In4Al3P5Sb2 (Cm)

The starting structure is that of InP (F-43m), with 3/7 of the In replaced by Al and 2/7 of the P replaced by Sb in one ordered arrangement.

The geometry is from HSE06 (our DFT code, 420 eV cutoff) under symmetry constraints. Values from the machine-learned potential PET-OMat-S and PBEsol (our DFT code) follow a separate relaxation.

Computing times, on virtual CPUs of a shared AMD EPYC server
Method | k-points | One run
HSE06 (our DFT code) | 6×6×3 | 2.3 min on 6 CPUs
PBEsol (our DFT code) | 6×6×3 | 2 min on 1 CPU
r2SCAN (our DFT code) | 6×6×3 | 3.2 min on 1 CPU
r2SCAN+D3(BJ)-ATM (our DFT code) | 6×6×3 | 2.3 min on 1 CPU
DD-RSH-CAM (VASP) | 4×4×2 | not given
PET-OMat-S | n/a | under 1 s on 1 CPU
One run is the wall time to compute the 14-atom cell from scratch, at fixed geometry with those k-points, plus any analysis of its bands, orbitals and charges, which differs between methods. One run of DD-RSH-CAM (VASP) leaves out the run for its permittivity.

The formation energy's elemental references include orthorhombic P. The hardness isn't simulated, but is estimated as 0.151 times the shear modulus, by Teter's empirical rule. In tests on known covalent crystals, that was typically within 20% of the measured hardness, and at times 50% off. It leaves out the hardening of real samples by alloying, dopants and other defects.

data_In4Al3P5Sb2
_symmetry_space_group_name_H-M 'Cm'
_symmetry_Int_Tables_number 8
_cell_length_a 18.141
_cell_length_b 4.169
_cell_length_c 10.229
_cell_angle_alpha 90
_cell_angle_beta 111.81
_cell_angle_gamma 90
loop_
_atom_site_label
_atom_site_fract_x
_atom_site_fract_y
_atom_site_fract_z
Al1 0.1377 0 0.4038
Al2 0.4406 0 0.3047
Al3 0.7083 0 0.1501
P1 0.5763 0 0.9808
P2 0.8653 0 0.8138
P3 0.4251 0 0.5256
P4 0.702 0 0.3783
P5 0.9998 0 0.2616
In1 0.0023 0 0.0103
In2 0.2968 0 0.8568
In3 0.5623 0 0.7231
In4 0.8498 0 0.5526
Sb1 0.2907 0 0.1247
Sb2 0.1429 0 0.6638

At 0 K, PBEsol finds no imaginary vibration at the zone centre.

Method | Formation energy (eV/atom) | Bulk modulus (GPa) | Vickers hardness estimate (GPa) | Shear modulus (GPa)
HSE06 | −0.378 | n/a | n/a | n/a
PET-OMat-S | −0.272 | 57 | 4.7 | 31
PBEsol | −0.241 | 64 | 4.9 | 32

The tight-binding model GFN1-xTB has no result, as it failed a test of convergence.